Trigonal K2Ba3Sr2Ca from first principles

This crystal was modelled from Cs2Ba3Sr3 (R3m; itself made from RbSr3 by substitution) by replacing Cs by K, then replacing 33.3% of the Sr by Ca in an ordered pattern.

How was it computed?
PBE: plane-wave DFT (Quantum ESPRESSO), gave the structure
PET-OMAD-S: machine-learned potential, relaxed for itself

Computing times, on virtual CPUs of a shared server
Method | k-points | One run
PBE (Quantum ESPRESSO) | 7×7×7 | 3.2 min on 8 CPUs
PET-OMAD-S | n/a | under 1 s on 1 CPU
One run is the wall time to compute the 8-atom cell from scratch, at fixed geometry with those k-points, plus any analysis of its bands, orbitals and charges, which differs between methods.

The density of states is a broadened average over interpolated bands, and can be 20% or more from the value at the Fermi level itself. The k-mesh alone can make changes of about 3% in the density of states, so its trend here is hardly resolved.

Where are the atoms?
The crystal is trigonal (R3m). Its primitive cell in POSCAR format:
K2Ba3Sr2Ca
1.0
0 -3.4941 6.0519
0 -3.4941 -6.0519
11.4106 3.4941 -2.0173
Ca Sr K Ba
1 2 2 3
Direct
0.7508 0.8754 0.6262
0.4944 0.2472 0.7416
0.5061 0.753 0.2591
0.9952 0.9976 0.9928
0.0043 0.5021 0.5064
0.2496 0.6248 0.8745
0.25 0.125 0.3751
0.7495 0.3748 0.1243

What does the calculation predict?
Property | PBE | PET-OMAD-S
Formation energy (eV/atom) | 0.121 | 0.107
Volume per atom (Å³) | 60.32 | 57.16
Bulk modulus (GPa) | n/a | 8
Density of states within 0.4 eV of E_F (states/eV per atom) | 1.44 | n/a

It has no band gap in PBE.

What is known of its stability?
At 0 K, PET-OMAD-S finds no imaginary vibration in a supercell of 32 atoms. In PBE it is unstable against its elements.